Monoclinic InSbSeTe2 from first principles

This crystal was derived from BiSbSeTe2 (Pm; itself made from Sb2Te3 by substitution) by replacing Bi by In.

Method
We optimised the atoms and lattice with plane-wave PBE in VASP, keeping the symmetry. For comparison we relaxed it with the machine-learned potential PET-MAD-S 1.6+D3(BJ).

Computing times, on virtual CPUs of a shared server
Method | k-points | One run
PBE (VASP) | 6×4×3 | 3.7 min on 1 CPU
r2SCAN (VASP) | 6×4×3 | 12 min on 1 CPU
PET-MAD-S 1.6+D3(BJ) | n/a | under 1 s on 1 CPU
One run is the wall time to compute the 10-atom cell from scratch, at fixed geometry with those k-points, plus any analysis of its bands, orbitals and charges, which differs between methods.

Structure
The crystal is monoclinic (Pm). Its primitive cell in JSON:
{"lattice_angstrom": [[0.0, -4.2395, 0.0], [-7.2769, 0.0, -0.1079], [2.2786, 0.0, -10.2807]], "species": ["Se", "Se", "Sb", "Sb", "Te", "Te", "Te", "Te", "In", "In"], "fractional": [[0.0, 0.2339, 0.6805], [0.0, 0.0148, 0.9916], [0.0, 0.5973, 0.8052], [0.5, 0.9001, 0.1822], [0.0, 0.7773, 0.342], [0.5, 0.7286, 0.6454], [0.5, 0.274, 0.3461], [0.5, 0.487, 0.0036], [0.0, 0.3774, 0.1825], [0.5, 0.1096, 0.8208]]}

Sb has 2 Se at 2.71 to 3.27 and 4 Te at 2.91 to 3.21 Å.

Properties
Method | Formation energy (eV/atom) | Volume per atom (Å³) | Bulk modulus (GPa)
PBE | −0.246 | 31.82 | n/a
PET-MAD-S 1.6+D3(BJ) | −0.354 | 29.70 | 32

It has no band gap in PBE.

Stability
At 0 K, PET-MAD-S 1.6+D3(BJ) finds no imaginary vibration in a supercell of 80 atoms.